Hf4TeS (P-6m2)

Hf4TeS was modelled from Hf4SeS (P-6m2) by replacing Se by Te, then rearranging the S and Te atoms into a pattern of space group P-6m2.

Structure relaxed by r2SCAN in our DFT code. Also run on that structure: the hybrid HSE06 (our DFT code). Relaxed separately: PBEsol (our DFT code) and the machine-learned potential PET-OMAD-S.

Computing times, on virtual CPUs of a shared AMD EPYC server
Method | k-points | One run
r2SCAN (our DFT code) | 5×5×3 | 2 min on 2 CPUs
r2SCAN (VASP) | 5×5×3 | not given
PBEsol (our DFT code) | 5×5×3 | 72 s on 2 CPUs
r2SCAN-L (VASP) | 5×5×3 | not given
HSE06 (our DFT code) | 5×5×3 | 82 s on 16 CPUs
PET-OMAD-S | n/a | under 1 s on 1 CPU
One run is the wall time to compute the 24-atom cell from scratch, at fixed geometry with those k-points, plus any analysis of its bands, orbitals and charges, which differs between methods.

The formation energy's elemental references include the S8 molecule. HSE06 tends to make a metal's bands too wide and its moments too large, so a GGA is often nearer to measurement. The density of states is a broadened average over interpolated bands, and can be 20% or more from the value at the Fermi level itself.

Formation energy (eV/atom): r2SCAN gives −0.776, PBEsol gives −0.728, PET-OMAD-S gives −0.738
Volume per atom (Å³): r2SCAN gives 21.52, PBEsol gives 20.88, PET-OMAD-S gives 20.98
Bulk modulus (GPa): PET-OMAD-S gives 115
Density of states within 0.4 eV of E_F (states/eV per atom): r2SCAN gives 0.41, HSE06 gives 0.33, PBEsol gives 0.44

It has no band gap in r2SCAN, and the states at the Fermi level are mainly Hf d. It has none in HSE06 either.

At 0 K, PET-OMAD-S finds no imaginary vibration at the zone centre. In r2SCAN another ordering, of space group P-6m2, lies 43 meV/atom lower.

{"space_group": "P-6m2 (No. 187)", "abc_angstrom": [6.958, 6.958, 12.317], "angles": [90, 90, 120], "sites": [["S", "1b", 0, 0, 0.5], ["Te", "3k", 0.5004, 0.0009, 0.5], ["Te", "1a", 0, 0, 0], ["S", "3j", 0.0006, 0.5003, 0], ["Hf", "6n", 0.1742, 0.3484, 0.1501], ["Hf", "2i", 0.6667, 0.3333, 0.1465], ["Hf", "6n", 0.3209, 0.1605, 0.3355], ["Hf", "2h", 0.3333, 0.6667, 0.3345]]}